Relaxed structures: Ti3MoAl2N2

One point defect at a time was put into Ti3MoAl2N2: N vacancy (next to 3 Mo and 3 Ti); Mo vacancy. The perfect cell has 32 atoms. Its lattice was held, and the atoms relaxed.

A neutral N vacancy (next to 3 Mo and 3 Ti) in Ti3MoAl2N2 (P3m1), 32-atom cell, relaxed in PBE (VASP):
{"group": "P3m1", "cell": {"a": 5.994, "c": 13.579}, "sites": [["Al", "1b", "1/3", "2/3", 0.7564], ["Al", "1c", "2/3", "1/3", 0.2487], ["Al", "3d", 0.1661, 0.3323, 0.2491], ["Al", "3d", 0.3323, 0.1661, 0.7511], ["Mo", "1c", "2/3", "1/3", 0.9108], ["Mo", "3d", 0.1615, 0.323, 0.914], ["N", "1a", 0, 0, 0.5003], ["N", "3d", 0.0027, 0.5014, 0.0012], ["N", "3d", 0.5001, 0.0002, 0.5], ["Ti", "1b", "1/3", "2/3", 0.0822], ["Ti", "1b", "1/3", "2/3", 0.4151], ["Ti", "1c", "2/3", "1/3", 0.5858], ["Ti", "3d", 0.167, 0.334, 0.5865], ["Ti", "3d", 0.3334, 0.1667, 0.4145], ["Ti", "3d", 0.3349, 0.1674, 0.0832]]}

A neutral Mo vacancy in Ti3MoAl2N2 (P3m1), 32-atom cell, relaxed in PBE (VASP):
{"group": "P3m1", "cell": {"a": 5.994, "c": 13.579}, "sites": [["Al", "1a", 0, 0, 0.2485], ["Al", "1c", "2/3", "1/3", 0.7541], ["Al", "3d", 0.0022, 0.5011, 0.2484], ["Al", "3d", 0.1619, 0.3237, 0.7545], ["Mo", "3d", 0.5042, 0.0083, 0.9146], ["N", "1b", "1/3", "2/3", 0.0003], ["N", "1b", "1/3", "2/3", 0.5002], ["N", "3d", 0.3305, 0.1652, 0.9994], ["N", "3d", 0.3333, 0.1667, 0.5009], ["Ti", "1a", 0, 0, 0.5886], ["Ti", "1c", "2/3", "1/3", 0.0851], ["Ti", "1c", "2/3", "1/3", 0.4141], ["Ti", "3d", 0.0004, 0.5002, 0.5861], ["Ti", "3d", 0.1631, 0.3262, 0.0801], ["Ti", "3d", 0.1664, 0.3329, 0.415]]}
